SnZnSe2 (P-4m2)

This crystal was derived from CdZnSe2 (P-4m2; itself made from CdSe by substitution) by replacing Cd by Sn.

Method
PBEsol: plane-wave DFT (VASP), gave the structure
PET-MAD-S 1.6: machine-learned potential, relaxed for itself
r2SCAN: meta-GGA DFT (GPAW), relaxed for itself
LDA: plane-wave DFT (Quantum ESPRESSO), relaxed for itself

Computing times, on virtual CPUs of a shared Intel Xeon server
Method | k-points | One run
PBEsol (VASP) | 7×7×5 | not given
LDA (Quantum ESPRESSO) | 7×7×5 | 3.8 min on 1 CPU
r2SCAN (GPAW) | 7×7×5 | not given
PET-MAD-S 1.6 | n/a | under 1 s on 1 CPU
One run is the wall time to compute the 4-atom cell from scratch, at fixed geometry with those k-points, plus any analysis of its bands, orbitals and charges, which differs between methods.

A machine-learned potential finds that this structure, once disturbed, distorts and gains at least 101 meV per atom.

Structure
The crystal is tetragonal (P-4m2). Its primitive cell in POSCAR format:
SnZnSe2
1.0
4.1626 0 0
0 4.1626 0
0 0 6.6438
Zn Se Sn
1 2 1
Direct
0.5 0.5 0.5
0 0.5 0.2997
0.5 0 0.7003
0 0 0

Zn has 4 Se at 2.47 Å; Sn has 4 Se at 2.88 Å.

Properties
Method | Formation energy (eV/atom) | Volume per atom (Å³) | Highest TO phonon at Γ (cm⁻¹)
PBEsol | −0.310 | 28.78 | 181
PET-MAD-S 1.6 | −0.396 | 29.29 | 175
r2SCAN | −0.396 | 29.28 | n/a
LDA | −0.282 | 27.73 | n/a

It has no band gap in PBEsol.

Stability
At 0 K, PBEsol finds it unstable against strain.